Relaxed structures: Ag2Sn2Te3

In Ag2Sn2Te3, every Ag atom was replaced by Li, Cu or Au. Each began in the structure of Ag2Sn2Te3, and the atoms and the lattice relaxed within its symmetry.

Au2Sn2Te3 (P21/c), held on the lattice of Ag2Sn2Te3, relaxed in PBEsol (VASP):
{"group": "P2_1/c", "cell": {"a": 6.557, "b": 9.058, "c": 7.406, "beta": 121.63}, "sites": [["Au", "4e", 0.4995, 0.1192, 0.2548], ["Sn", "4e", 0.1642, 0.7447, 0.836], ["Te", "2a", 0, 0, 0], ["Te", "4e", 0.2551, 0.1298, 0.6121]]}
